Relaxed structures: Hf2N

The crystal structure of Hf2N was changed from P-3m1 to R-3m, Pnnm or I41/amd. The composition was held, and the atoms and the lattice relaxed within each structure's symmetry.

Hf2N (P-3m1), relaxed in optPBE-vdW (VASP):
{"group": "P-3m1", "cell": {"a": 3.238, "c": 5.185}, "sites": [["Hf", "2d", "1/3", "2/3", 0.2485], ["N", "1a", 0, 0, 0]]}

Hf2N (R-3m), relaxed in r2SCAN (our DFT code):
{"group": "R-3m", "cell": {"a": 3.219, "c": 15.545}, "sites": [["Hf", "6c", 0, 0, 0.2533], ["N", "3a", 0, 0, 0]]}

Hf2N (R-3m), relaxed in optPBE-vdW (VASP):
{"group": "R-3m", "cell": {"a": 3.23, "c": 15.618}, "sites": [["Hf", "6c", 0, 0, 0.2528], ["N", "3a", 0, 0, 0]]}

Hf2N (R-3m), relaxed in r2SCAN+SOC (our DFT code):
{"group": "R-3m", "cell": {"a": 3.215, "c": 15.538}, "sites": [["Hf", "6c", 0, 0, 0.2532], ["N", "3a", 0, 0, 0]]}

Hf2N (Pnnm), relaxed in optPBE-vdW (VASP):
{"group": "Pnnm", "cell": {"a": 5.205, "b": 5.523, "c": 3.242}, "sites": [["Hf", "4g", 0.233, 0.8236, 0.5], ["N", "2a", 0, 0, 0]]}

Hf2N (Pnnm), relaxed in r2SCAN+SOC (our DFT code):
{"group": "Pnnm", "cell": {"a": 5.183, "b": 5.481, "c": 3.228}, "sites": [["Hf", "4g", 0.2307, 0.8224, 0.5], ["N", "2a", 0, 0, 0]]}

Hf2N (I41/amd), relaxed in r2SCAN (our DFT code):
{"group": "I4_1/amd", "origin": 2, "cell": {"a": 4.458, "c": 9.385}, "sites": [["Hf", "8e", 0, 0.25, 0.1389], ["N", "4b", 0, 0.25, 0.375]]}

Hf2N (I41/amd), relaxed in optPBE-vdW (VASP):
{"group": "I4_1/amd", "origin": 2, "cell": {"a": 4.485, "c": 9.392}, "sites": [["Hf", "8e", 0, 0.25, 0.1381], ["N", "4b", 0, 0.25, 0.375]]}

Hf2N (I41/amd), relaxed in r2SCAN+SOC (our DFT code):
{"group": "I4_1/amd", "origin": 2, "cell": {"a": 4.454, "c": 9.377}, "sites": [["Hf", "8e", 0, 0.25, 0.1389], ["N", "4b", 0, 0.25, 0.375]]}
